Relaxed structures: KCuO

In KCuO, every K atom was replaced by Na or Rb. Each began in the structure of KCuO, and the atoms and the lattice relaxed within its symmetry.

RbCuO (I4/mmm), held on the lattice of KCuO, relaxed in PBEsol (VASP):
{"group": "I4/mmm", "cell": {"a": 9.214, "c": 5.473}, "sites": [["Cu", "8h", 0.1379, 0.1379, 0.5], ["O", "8j", 0, 0.2777, 0.5], ["Rb", "8i", 0, 0.301, 0]]}
